Crystal record: Ba2SiGeSe6 (C2)

Ba2SiGeSe6 was built from BaSiTe3 (P-1) by replacing Te by Se, then replacing 50% of the Si by Ge in an ordered pattern.

Method
We optimised the atoms and lattice with plane-wave HSE06 in our DFT code, keeping the symmetry. For comparison we relaxed it with r2SCAN (our DFT code) and the machine-learned potential MACE-MPA-0+D3(BJ).

Computing times, on virtual CPUs of a shared AMD EPYC server
Method | k-points | One run
HSE06 (our DFT code) | 4×3×3 | 1.9 min on 2 CPUs
r2SCAN (our DFT code) | 5×4×4 | 2.4 min on 1 CPU
r2SCAN+rVV10 (VASP) | 5×4×4 | not given
TM (VASP) | 5×4×4 | not given
HISS (our DFT code) | 3×2×2 | 1.7 min on 1 CPU
MACE-MPA-0+D3(BJ) | n/a | under 1 s on 1 CPU
One run is the wall time to compute the 10-atom cell from scratch, at fixed geometry with those k-points, plus any analysis of its bands, orbitals and charges, which differs between methods. Semilocal runs correct the energies, forces and stresses of HSE06 (our DFT code) and HISS (our DFT code) for a coarse k-mesh, and a single run's time leaves them out.

A machine-learned potential finds that this structure, once disturbed, distorts and gains at least 6 meV per atom.

Properties
Property | HSE06 | r2SCAN | MACE-MPA-0+D3(BJ)
Band gap (eV) | 2.44 | 1.86 | n/a
Volume per atom (Å³) | 30.01 | 29.70 | 29.20
Harmonic-mean electron mass (m_e) | n/a | 0.474 | n/a

LDA in the program GPAW disagrees on the band gap, giving 1.04 eV. PBEsol in our DFT code disagrees on the band gap, giving 1.20 eV.

Stability
At 0 K, HSE06 finds no imaginary vibration at the zone centre, though PBEsol in our DFT code finds almost no stiffness against one strain.

Structure
The crystal is monoclinic (C2). Its primitive cell in extended XYZ format, in Å:
10
Lattice="5.3717 0.0159 -0.1473 0.3963 7.5545 0.0139 0.6164 1.519 7.3851" pbc="T T T"
Ge 0.543 3.535 4.924
Si 0.47 5.538 2.477
Se 1.796 5.504 4.382
Se 4.586 3.655 2.785
Se 1.59 5.164 0.595
Se 4.782 3.981 6.735
Se 1.732 1.564 4.846
Se 4.666 7.439 2.366
Ba 1.476 1.688 1.376
Ba 4.91 7.365 5.921

Si has 4 Se at 2.22 to 2.32 Å; Ge has 4 Se at 2.30 to 2.40 Å.